Crystal record: ZrNbVN3 (P6322)

ZrNbVN3 was modelled from ZrNbMoN3 (P6322; itself made from MoN by substitution) by replacing Mo by V.

How was it computed?
We optimised the atoms and lattice with plane-wave r2SCAN in our DFT code, keeping the symmetry. For comparison we relaxed it with the hybrid HSE06 (our DFT code) and PBEsol (our DFT code).

Computing times, on virtual CPUs of a shared AMD EPYC server
Method | k-points | One run
r2SCAN (our DFT code) | 7×7×6 | 86 s on 1 CPU
PBEsol (our DFT code) | 7×7×6 | 67 s on 1 CPU
MS-B86bl (VASP) | 7×7×6 | not given
rSCAN (VASP) | 7×7×6 | not given
HSE06 (our DFT code) | 7×7×6 | 80 s on 12 CPUs
HISS (our DFT code) | 7×7×6 | 96 s on 12 CPUs
PBEsol+DMFT (w2dynamics) | 10×10×8 | not given
One run is the wall time to compute the 12-atom cell from scratch, at fixed geometry with those k-points, plus any analysis of its bands, orbitals and charges, which differs between methods. DMFT's k-points and times are for primitive cells, which can have fewer atoms, and one run covers its bands and all the iterations of its loop.

r2SCAN tends to overstate a metal's moments. HSE06 tends to make a metal's bands too wide and its moments too large, so a GGA is often nearer to measurement. The density of states is a broadened average over interpolated bands, and can be 20% or more from the value at the Fermi level itself. The spins were started parallel, and another order may lie lower.

Where are the atoms?
data_ZrNbVN3
_symmetry_space_group_name_H-M 'P6322'
_symmetry_Int_Tables_number 182
_cell_length_a 5.208
_cell_length_b 5.208
_cell_length_c 5.557
_cell_angle_alpha 90
_cell_angle_beta 90
_cell_angle_gamma 120
loop_
_atom_site_label
_atom_site_fract_x
_atom_site_fract_y
_atom_site_fract_z
N1 0 0.3212 0
Zr1 0.6667 0.3333 0.25
Nb1 0.3333 0.6667 0.25
V1 0 0 0.25

What does the calculation predict?
Property | Method and value
Formation energy (eV/atom) | r2SCAN gives −1.229, HSE06 gives −1.189, PBEsol gives −1.217
Spin moment per atom (μB) | r2SCAN gives 0.12, HSE06 gives 0.15, PBEsol gives 0.02
Volume per atom (Å³) | r2SCAN gives 10.88, HSE06 gives 10.81, PBEsol gives 10.45
Bulk modulus (GPa) | PBEsol gives 290
Density of states within 0.4 eV of E_F (states/eV per atom) | r2SCAN gives 0.40, HSE06 gives 0.29, PBEsol gives 0.48

It has no band gap in r2SCAN, and the states at the Fermi level are mainly Nb d and V d. It has none in HSE06 or HISS either. Dynamical mean-field theory (PBEsol+DMFT in w2dynamics; U = 3.1 eV and J = 0.48 eV on Nb d; U = 5.8 eV and J = 0.64 eV on V d; a static U of 6 eV on N p) describes the paramagnet at 600 K. Such results depend on U and J, and some true Mott insulators stay metals. The paramagnet is a metal whose quasiparticles are damped, so its mass enhancement is rough. It has a mass enhancement of 2.1 and unscreened d moments of up to 0.8 μB.

What is known of its stability?
At 0 K, PBEsol finds no imaginary vibration at the zone centre.